Relaxed structures: ZrO2

Shear strain was applied to ZrO2 between [100] and [001]. The strain is the decrease of the right angle between them, in hundredths of a radian. Only the atoms relaxed in the strained cells.

ZrO2 (P42/nmc), relaxed in vdW-DF2 (VASP):
{"group": "P4_2/nmc", "origin": 2, "cell": {"a": 3.679, "c": 5.404}, "sites": [["O", "4d", 0.25, 0.25, 0.4378], ["Zr", "2a", 0.25, 0.75, 0.25]]}

ZrO2 (P42/nmc), relaxed in SCAN (VASP):
{"group": "P4_2/nmc", "origin": 2, "cell": {"a": 3.598, "c": 5.217}, "sites": [["O", "4d", 0.25, 0.25, 0.4479], ["Zr", "2a", 0.25, 0.75, 0.25]]}

ZrO2 (P42/nmc), +1.5% shear strain between [100] and [001], relaxed in r2SCAN (VASP):
{"group": "P2_1/m", "cell": {"a": 3.603, "b": 3.603, "c": 5.226, "beta": 90.86}, "sites": [["O", "2e", 0.2499, 0.75, 0.4477], ["O", "2e", 0.2505, 0.75, 0.9475], ["Zr", "2e", 0.255, 0.25, 0.7499]]}

ZrO2 (P42/nmc), +1.5% shear strain between [100] and [001], relaxed in PBEsol (VASP):
{"group": "P2_1/m", "cell": {"a": 3.587, "b": 3.587, "c": 5.176, "beta": 90.86}, "sites": [["O", "2e", 0.2499, 0.75, 0.9521], ["O", "2e", 0.2502, 0.75, 0.4523], ["Zr", "2e", 0.2547, 0.25, 0.7499]]}

ZrO2 (P42/nmc), +1.5% shear strain between [100] and [001], relaxed in vdW-DF2 (VASP):
{"group": "P2_1/m", "cell": {"a": 3.68, "b": 3.679, "c": 5.405, "beta": 90.86}, "sites": [["O", "2e", 0.2493, 0.75, 0.4378], ["O", "2e", 0.2516, 0.75, 0.9377], ["Zr", "2e", 0.2561, 0.25, 0.7499]]}

ZrO2 (P42/nmc), +1.5% shear strain between [100] and [001], relaxed in SCAN (VASP):
{"group": "P2_1/m", "cell": {"a": 3.598, "b": 3.598, "c": 5.218, "beta": 90.86}, "sites": [["O", "2e", 0.25, 0.75, 0.4479], ["O", "2e", 0.2503, 0.75, 0.9477], ["Zr", "2e", 0.2549, 0.25, 0.7499]]}

ZrO2 (P42/nmc), +3% shear strain between [100] and [001], relaxed in r2SCAN (VASP):
{"group": "P2_1/m", "cell": {"a": 3.604, "b": 3.603, "c": 5.226, "beta": 91.72}, "sites": [["O", "2e", 0.2498, 0.75, 0.4477], ["O", "2e", 0.2508, 0.75, 0.9471], ["Zr", "2e", 0.2601, 0.25, 0.7497]]}

ZrO2 (P42/nmc), +3% shear strain between [100] and [001], relaxed in PBEsol (VASP):
{"group": "P2_1/m", "cell": {"a": 3.587, "b": 3.587, "c": 5.177, "beta": 91.72}, "sites": [["O", "2e", 0.2498, 0.75, 0.9517], ["O", "2e", 0.2503, 0.75, 0.4523], ["Zr", "2e", 0.2595, 0.25, 0.7497]]}

ZrO2 (P42/nmc), +3% shear strain between [100] and [001], relaxed in vdW-DF2 (VASP):
{"group": "P2_1/m", "cell": {"a": 3.68, "b": 3.679, "c": 5.405, "beta": 91.72}, "sites": [["O", "2e", 0.2486, 0.75, 0.4378], ["O", "2e", 0.253, 0.75, 0.9372], ["Zr", "2e", 0.262, 0.25, 0.7496]]}

ZrO2 (P42/nmc), +3% shear strain between [100] and [001], relaxed in SCAN (VASP):
{"group": "P2_1/m", "cell": {"a": 3.599, "b": 3.598, "c": 5.218, "beta": 91.72}, "sites": [["O", "2e", 0.2501, 0.75, 0.4478], ["O", "2e", 0.2507, 0.75, 0.9473], ["Zr", "2e", 0.2596, 0.25, 0.7497]]}

ZrO2 (P42/nmc), +4.5% shear strain between [100] and [001], relaxed in r2SCAN (VASP):
{"group": "P2_1/m", "cell": {"a": 3.604, "b": 3.603, "c": 5.227, "beta": 92.58}, "sites": [["O", "2e", 0.2497, 0.75, 0.4476], ["O", "2e", 0.2513, 0.75, 0.9463], ["Zr", "2e", 0.2652, 0.25, 0.7492]]}

ZrO2 (P42/nmc), +4.5% shear strain between [100] and [001], relaxed in PBEsol (VASP):
{"group": "P2_1/m", "cell": {"a": 3.588, "b": 3.587, "c": 5.177, "beta": 92.58}, "sites": [["O", "2e", 0.2498, 0.75, 0.9508], ["O", "2e", 0.2504, 0.75, 0.4522], ["Zr", "2e", 0.2642, 0.25, 0.7493]]}

ZrO2 (P42/nmc), +4.5% shear strain between [100] and [001], relaxed in vdW-DF2 (VASP):
{"group": "P2_1/m", "cell": {"a": 3.68, "b": 3.679, "c": 5.406, "beta": 92.58}, "sites": [["O", "2e", 0.2479, 0.75, 0.4379], ["O", "2e", 0.2544, 0.75, 0.9365], ["Zr", "2e", 0.2678, 0.25, 0.7492]]}

ZrO2 (P42/nmc), +4.5% shear strain between [100] and [001], relaxed in LDA (Quantum ESPRESSO):
{"group": "P2_1/m", "cell": {"a": 3.557, "b": 3.556, "c": 5.109, "beta": 92.58}, "sites": [["O", "2e", 0.2482, 0.75, 0.9559], ["O", "2e", 0.2514, 0.75, 0.4571], ["Zr", "2e", 0.2621, 0.25, 0.7494]]}

ZrO2 (P42/nmc), +4.5% shear strain between [100] and [001], relaxed in SCAN (VASP):
{"group": "P2_1/m", "cell": {"a": 3.599, "b": 3.598, "c": 5.219, "beta": 92.58}, "sites": [["O", "2e", 0.2498, 0.75, 0.4477], ["O", "2e", 0.2512, 0.75, 0.9464], ["Zr", "2e", 0.2649, 0.25, 0.7492]]}
